Relaxed structures: Pt2Ni5

The amount of Fe in Pt2Ni5 was varied, by putting it in place of one Ni atom (site 1 of 3) in cells of 28 and 7 atoms. In each cell the atoms and the lattice relaxed.

Pt2Ni5 (R-3m), spin-polarized, relaxed in PBEsol (VASP):
{"group": "R-3m", "cell": {"a": 2.613, "c": 42.841}, "sites": [["Ni", "3b", 0, 0, 0.5], ["Ni", "6c", 0, 0, 0.2111], ["Ni", "6c", 0, 0, 0.3554], ["Pt", "6c", 0, 0, 0.0721]]}

Fe substituting for Ni (site 1 of 3) in Pt2Ni5 (R-3m), 5% Fe, spin-polarized, relaxed in PBEsol (VASP):
{"group": "R3m", "cell": {"a": 5.225, "c": 42.934}, "sites": [["Fe", "3a", 0, 0, 0.2893], ["Ni", "3a", 0, 0, 0.1446], ["Ni", "3a", 0, 0, 0.7117], ["Ni", "3a", 0, 0, 0.8549], ["Ni", "3a", 0, 0, 0], ["Ni", "9b", 0.0004, 0.5002, 0.8553], ["Ni", "9b", 0.0004, 0.5002, 0.7112], ["Ni", "9b", 0.0008, 0.5004, 0.1446], ["Ni", "9b", 0.1668, 0.3336, 0.6221], ["Ni", "9b", 0.1671, 0.3342, 0.3334], ["Pt", "3a", 0, 0, 0.4279], ["Pt", "3a", 0, 0, 0.572], ["Pt", "9b", 0.0003, 0.5002, 0.5721], ["Pt", "9b", 0.1667, 0.3334, 0.7613]]}

Fe substituting for Ni (site 1 of 3) in Pt2Ni5 (R-3m), 20% Fe, spin-polarized, relaxed in PBEsol (VASP):
7
Lattice="-1.3089 2.267 0 1.3089 2.267 0 -1.3089 -0.7557 -14.3771" pbc="T T T"
Ni -1.309 0.756 -13.452
Pt 0 1.511 -11.28
Fe -1.309 2.267 -9.113
Ni 0 3.023 -7.175
Ni 0 1.511 -5.237
Pt -1.309 2.267 -3.1
Ni 0 3.023 -0.963
